Relaxed structures: Si3N4

Biaxial strain was applied to Si3N4 in the (0001) plane. Positive strain is tensile. The atoms and the rest of the lattice relaxed, so that the only stress is the imposed one.

Si3N4 (P63/m), +0.75% biaxial strain in the (0001) plane, relaxed in PBEsol (VASP):
{"group": "P6_3/m", "cell": {"a": 7.69, "c": 2.901}, "sites": [["N", "2d", "1/3", "2/3", 0.75], ["N", "6h", 0.0297, 0.6995, 0.25], ["Si", "6h", 0.1751, 0.7683, 0.75]]}

Si3N4 (P63/m), +1.5% biaxial strain in the (0001) plane, relaxed in PBEsol (VASP):
{"group": "P6_3/m", "cell": {"a": 7.748, "c": 2.893}, "sites": [["N", "2d", "1/3", "2/3", 0.75], ["N", "6h", 0.0299, 0.6995, 0.25], ["Si", "6h", 0.1761, 0.769, 0.75]]}

Si3N4 (P63/m), +2.25% biaxial strain in the (0001) plane, relaxed in PBEsol (VASP):
{"group": "P6_3/m", "cell": {"a": 7.805, "c": 2.886}, "sites": [["N", "2d", "1/3", "2/3", 0.75], ["N", "6h", 0.0301, 0.6996, 0.25], ["Si", "6h", 0.177, 0.7696, 0.75]]}

Si3N4 (P63/m), +2.25% biaxial strain in the (0001) plane, other dimensions held, relaxed in PBEsol (VASP):
{"group": "P6_3/m", "cell": {"a": 7.805, "c": 2.911}, "sites": [["N", "2d", "1/3", "2/3", 0.75], ["N", "6h", 0.031, 0.7004, 0.25], ["Si", "6h", 0.1771, 0.7701, 0.75]]}
